Computed properties of BaAsO3 (R3m)

This crystal was modelled from BaBiO3 (R3) by replacing Bi by As.

Our DFT code relaxed the cell in HSE06, with our DFT code's soft PAW datasets, plane waves to 420 eV, Gaussian smearing of 0.02 eV, and energies, forces and stresses corrected to twice the k-points along each axis by r2SCAN's change. A copy was also relaxed with r2SCAN (our DFT code) and the machine-learned potential MACE-MPA-0.

Computing times, on virtual CPUs of a shared Intel Xeon server
Method | k-points | One run
HSE06 (our DFT code) | 3×3×3 | 1.9 min on 1 CPU
r2SCAN (our DFT code) | 5×5×5 | 1.9 min on 1 CPU
r2SCAN+D4 (our DFT code) | 5×5×5 | 3.1 min on 1 CPU
RS-DDH (VASP) | 3×3×3 | not given
MACE-MPA-0 | n/a | under 1 s on 1 CPU
One run is the wall time to compute the 10-atom cell from scratch, at fixed geometry with those k-points, plus any analysis of its bands, orbitals and charges, which differs between methods. One run of RS-DDH (VASP) leaves out the run for its permittivity. Semilocal runs correct the energies, forces and stresses of HSE06 (our DFT code) for a coarse k-mesh, and a single run's time leaves them out.

An atom moved by 1.2 Å as the cell relaxed, so its bonds may not be those that it was built with. The cell's proportions changed by 22% as it relaxed. A machine-learned potential finds that this structure, once disturbed, distorts and gains at least 169 meV per atom. The HSE06 k-mesh is coarse, which can put its gap about 0.05 eV off.

{"space_group": "R3m (No. 160, hexagonal axes)", "abc_angstrom": [5.671, 5.671, 18.98], "angles": [90, 90, 120], "sites": [["O", "9b", 0.353, 0.1765, 0.1714], ["O", "9b", 0.015, 0.5075, 0.0589], ["Ba", "3a", 0, 0, 0.0648], ["Ba", "3a", 0, 0, 0.2643], ["As", "3a", 0, 0, 0.4434], ["As", "3a", 0, 0, 0.8005]]}

Method | Band gap (eV) | Formation energy (eV/atom) | Volume per atom (Å³) | Harmonic-mean electron mass (m_e)
HSE06 | 2.94 | −1.864 | 17.62 | n/a
r2SCAN | 2.02 | −1.997 | 17.82 | 0.493
MACE-MPA-0 | n/a | −1.950 | 18.58 | n/a

In GPAW, PBEsol gives a band gap of 1.44 eV (while in our DFT code it gives 1.58 eV). The hybrid RS-DDH in the program VASP disagrees on the band gap, giving 3.84 eV. Local-orbital PBEsol in the program CP2K disagrees on the band gap, giving 1.18 eV.

At 0 K, HSE06 finds it unstable, with imaginary vibration at the zone centre (down to 140i cm⁻¹).